Relaxed structures: ScInAl2N4

Biaxial strain was applied to ScInAl2N4 in the (001) plane. Positive strain is tensile. Indices refer to the conventional cell of the ordered crystal (P2/m). On the hexagonal axes of the simpler crystal in which Sc and In aren't told apart, (001) is of the type {0001}. The atoms and the rest of the lattice relaxed, so that the only stress is the imposed one.

ScInAl2N4 (P2/m), -2% biaxial strain in the (001) plane, relaxed in PBE (VASP):
{"group": "P2/m", "cell": {"a": 5.187, "b": 3.023, "c": 5.393, "beta": 108.72}, "sites": [["Al", "1a", 0, 0, 0], ["Al", "1e", 0.5, 0.5, 0], ["In", "1g", 0.5, 0, 0.5], ["N", "2m", 0.2529, 0, 0.7732], ["N", "2n", 0.2367, 0.5, 0.2146], ["Sc", "1f", 0, 0.5, 0.5]]}

ScInAl2N4 (P2/m), -1% biaxial strain in the (001) plane, relaxed in PBE (VASP):
{"group": "P2/m", "cell": {"a": 5.24, "b": 3.054, "c": 5.381, "beta": 108.95}, "sites": [["Al", "1a", 0, 0, 0], ["Al", "1e", 0.5, 0.5, 0], ["In", "1g", 0.5, 0, 0.5], ["N", "2m", 0.2526, 0, 0.7731], ["N", "2n", 0.237, 0.5, 0.2153], ["Sc", "1f", 0, 0.5, 0.5]]}

ScInAl2N4 (P2/m), +1% biaxial strain in the (001) plane, relaxed in PBE (VASP):
{"group": "P2/m", "cell": {"a": 5.346, "b": 3.115, "c": 5.358, "beta": 109.4}, "sites": [["Al", "1a", 0, 0, 0], ["Al", "1e", 0.5, 0.5, 0], ["In", "1g", 0.5, 0, 0.5], ["N", "2m", 0.2518, 0, 0.7729], ["N", "2n", 0.2378, 0.5, 0.2168], ["Sc", "1f", 0, 0.5, 0.5]]}

ScInAl2N4 (P2/m), +2% biaxial strain in the (001) plane, relaxed in PBE (VASP):
{"group": "P2/m", "cell": {"a": 5.346, "b": 3.146, "c": 5.399, "beta": 109.62}, "sites": [["Al", "1a", 0, 0, 0], ["Al", "1f", 0, 0.5, 0.5], ["In", "1g", 0.5, 0, 0.5], ["N", "2m", 0.2272, 0, 0.7486], ["N", "2n", 0.2175, 0.5, 0.2382], ["Sc", "1e", 0.5, 0.5, 0]]}

ScInAl2N4 (P2/m), +2% biaxial strain in the (001) plane, other dimensions held, relaxed in PBE (VASP):
{"group": "P2/m", "cell": {"a": 5.381, "b": 3.146, "c": 5.399, "beta": 109.53}, "sites": [["Al", "1a", 0, 0, 0], ["Al", "1f", 0, 0.5, 0.5], ["In", "1g", 0.5, 0, 0.5], ["N", "2m", 0.2275, 0, 0.7486], ["N", "2n", 0.2171, 0.5, 0.2382], ["Sc", "1e", 0.5, 0.5, 0]]}
